Relaxed structures: Pd2Au5Ag

In Pd2Au5Ag, one Au atom in 20 (site 1 of 3) was replaced by Cu or Cd. All runs used one cell of 32 atoms, in which the atoms and the lattice relaxed.

Pd2Au5Ag (Pbam), relaxed in vdW-DF2 (VASP):
{"group": "Pbam", "cell": {"a": 6.023, "b": 12.081, "c": 4.264}, "sites": [["Ag", "2b", 0, 0, 0.5], ["Au", "2d", 0, 0.5, 0.5], ["Au", "4g", 0.2461, 0.1236, 0], ["Au", "4h", 0.0039, 0.7515, 0.5], ["Pd", "4g", 0.2455, 0.3744, 0]]}

Cu substituting for Au (site 1 of 3) in Pd2Au5Ag (Pbam), 1 in 20, relaxed in r2SCAN (our DFT code):
{"group": "C2/m", "cell": {"a": 11.466, "b": 8.091, "c": 11.465, "beta": 90.01}, "sites": [["Ag", "2a", 0, 0, 0], ["Ag", "2b", 0, 0.5, 0], ["Ag", "4i", 0.2485, 0.5, 0.5006], ["Au", "2c", 0, 0, 0.5], ["Au", "4i", 0.0003, 0, 0.7495], ["Au", "4i", 0.0011, 0.5, 0.746], ["Au", "4i", 0.2483, 0, 0.252], ["Au", "4i", 0.2497, 0, 0.0001], ["Au", "4i", 0.2499, 0, 0.7483], ["Au", "8j", 0.1228, 0.255, 0.3789], ["Au", "8j", 0.1247, 0.2506, 0.8751], ["Cu", "2d", 0, 0.5, 0.5], ["Pd", "8j", 0.1241, 0.2535, 0.6234], ["Pd", "8j", 0.1251, 0.2508, 0.1265]]}

Cu substituting for Au (site 1 of 3) in Pd2Au5Ag (Pbam), 1 in 20, relaxed in PBEsol (our DFT code):
{"group": "C2/m", "cell": {"a": 11.347, "b": 8.016, "c": 11.342, "beta": 90.03}, "sites": [["Ag", "2a", 0, 0, 0], ["Ag", "2b", 0, 0.5, 0], ["Ag", "4i", 0.2484, 0, 0.4994], ["Au", "2d", 0, 0.5, 0.5], ["Au", "4i", 0.0002, 0.5, 0.2505], ["Au", "4i", 0.0008, 0, 0.2538], ["Au", "4i", 0.2486, 0.5, 0.7483], ["Au", "4i", 0.2497, 0.5, 0.9999], ["Au", "4i", 0.2498, 0.5, 0.2515], ["Au", "8j", 0.1232, 0.2456, 0.6215], ["Au", "8j", 0.1246, 0.2493, 0.1249], ["Cu", "2c", 0, 0, 0.5], ["Pd", "8j", 0.1242, 0.2469, 0.3764], ["Pd", "8j", 0.125, 0.2492, 0.8735]]}

Cu substituting for Au (site 1 of 3) in Pd2Au5Ag (Pbam), 1 in 20, relaxed in vdW-DF2 (VASP):
{"group": "C2/m", "cell": {"a": 12.012, "b": 8.498, "c": 12.038, "beta": 90.07}, "sites": [["Ag", "2a", 0, 0, 0], ["Ag", "2b", 0, 0.5, 0], ["Ag", "4i", 0.2487, 0, 0.499], ["Au", "2d", 0, 0.5, 0.5], ["Au", "4i", 0.0001, 0, 0.7462], ["Au", "4i", 0.0013, 0.5, 0.7501], ["Au", "4i", 0.2483, 0.5, 0.2523], ["Au", "4i", 0.2494, 0.5, 0.7475], ["Au", "4i", 0.2498, 0.5, 0.9999], ["Au", "8j", 0.1234, 0.2494, 0.1242], ["Au", "8j", 0.1235, 0.244, 0.6199], ["Cu", "2c", 0, 0, 0.5], ["Pd", "8j", 0.123, 0.2459, 0.3764], ["Pd", "8j", 0.1264, 0.2491, 0.8732]]}

Cu substituting for Au (site 1 of 3) in Pd2Au5Ag (Pbam), 1 in 20, relaxed in HSE06 (our DFT code):
{"group": "C2/m", "cell": {"a": 11.5, "b": 8.096, "c": 11.486, "beta": 90.1}, "sites": [["Ag", "2a", 0, 0, 0], ["Ag", "2b", 0, 0.5, 0], ["Ag", "4i", 0.2486, 0.5, 0.5003], ["Au", "2c", 0, 0, 0.5], ["Au", "4i", 0.0004, 0, 0.7493], ["Au", "4i", 0.0009, 0.5, 0.7466], ["Au", "4i", 0.2489, 0, 0.2515], ["Au", "4i", 0.2497, 0.5, 0.2513], ["Au", "4i", 0.2498, 0, 0.0001], ["Au", "8j", 0.1231, 0.2538, 0.3776], ["Au", "8j", 0.1252, 0.2505, 0.8744], ["Cu", "2d", 0, 0.5, 0.5], ["Pd", "8j", 0.124, 0.2531, 0.6234], ["Pd", "8j", 0.125, 0.2505, 0.1262]]}

Cd substituting for Au (site 1 of 3) in Pd2Au5Ag (Pbam), 1 in 20, relaxed in r2SCAN (our DFT code):
{"group": "C2/m", "cell": {"a": 11.512, "b": 8.131, "c": 11.507, "beta": 90.76}, "sites": [["Ag", "2a", 0, 0, 0], ["Ag", "2b", 0, 0.5, 0], ["Ag", "4i", 0.2485, 0, 0.5008], ["Au", "2c", 0, 0, 0.5], ["Au", "4i", 0.0012, 0, 0.2493], ["Au", "4i", 0.0019, 0.5, 0.2479], ["Au", "4i", 0.2475, 0.5, 0.7495], ["Au", "4i", 0.2488, 0, 0.7497], ["Au", "4i", 0.2495, 0.5, 0], ["Au", "8j", 0.1237, 0.2494, 0.8759], ["Au", "8j", 0.1272, 0.2497, 0.375], ["Cd", "2d", 0, 0.5, 0.5], ["Pd", "8j", 0.1225, 0.2519, 0.6244], ["Pd", "8j", 0.1266, 0.2493, 0.1252]]}

Cd substituting for Au (site 1 of 3) in Pd2Au5Ag (Pbam), 1 in 20, relaxed in PBEsol (our DFT code):
{"group": "C2/m", "cell": {"a": 11.401, "b": 8.031, "c": 11.405, "beta": 90.81}, "sites": [["Ag", "2a", 0, 0, 0], ["Ag", "2b", 0, 0.5, 0], ["Ag", "4i", 0.2489, 0, 0.5007], ["Au", "2c", 0, 0, 0.5], ["Au", "4i", 0.001, 0, 0.2494], ["Au", "4i", 0.0016, 0.5, 0.248], ["Au", "4i", 0.2478, 0.5, 0.7497], ["Au", "4i", 0.2492, 0, 0.7498], ["Au", "4i", 0.2496, 0.5, 0], ["Au", "8j", 0.1239, 0.2494, 0.8758], ["Au", "8j", 0.127, 0.2494, 0.3749], ["Cd", "2d", 0, 0.5, 0.5], ["Pd", "8j", 0.123, 0.2512, 0.6247], ["Pd", "8j", 0.1262, 0.2493, 0.1251]]}

Cd substituting for Au (site 1 of 3) in Pd2Au5Ag (Pbam), 1 in 20, relaxed in vdW-DF2 (VASP):
{"group": "C2/m", "cell": {"a": 12.096, "b": 8.53, "c": 12.074, "beta": 90.62}, "sites": [["Ag", "2a", 0, 0, 0], ["Ag", "2b", 0, 0.5, 0], ["Ag", "4i", 0.2477, 0, 0.5009], ["Au", "2c", 0, 0, 0.5], ["Au", "4i", 0.0031, 0, 0.2487], ["Au", "4i", 0.004, 0.5, 0.2469], ["Au", "4i", 0.2453, 0.5, 0.7488], ["Au", "4i", 0.2466, 0, 0.749], ["Au", "4i", 0.2495, 0.5, 0.9999], ["Au", "8j", 0.1221, 0.2492, 0.8767], ["Au", "8j", 0.1289, 0.25, 0.3755], ["Cd", "2d", 0, 0.5, 0.5], ["Pd", "8j", 0.1206, 0.2529, 0.6242], ["Pd", "8j", 0.1283, 0.2492, 0.1256]]}

Cd substituting for Au (site 1 of 3) in Pd2Au5Ag (Pbam), 1 in 20, relaxed in HSE06 (our DFT code):
{"group": "C2/m", "cell": {"a": 11.549, "b": 8.121, "c": 11.541, "beta": 90.71}, "sites": [["Ag", "2a", 0, 0, 0], ["Ag", "2b", 0, 0.5, 0], ["Ag", "4i", 0.2483, 0, 0.5009], ["Au", "2c", 0, 0, 0.5], ["Au", "4i", 0.0008, 0, 0.2495], ["Au", "4i", 0.0018, 0.5, 0.2478], ["Au", "4i", 0.2478, 0.5, 0.7499], ["Au", "4i", 0.249, 0, 0.75], ["Au", "4i", 0.2495, 0.5, 0], ["Au", "8j", 0.1244, 0.2494, 0.8753], ["Au", "8j", 0.1269, 0.2494, 0.3741], ["Cd", "2d", 0, 0.5, 0.5], ["Pd", "8j", 0.1224, 0.2522, 0.6242], ["Pd", "8j", 0.1264, 0.2493, 0.125]]}
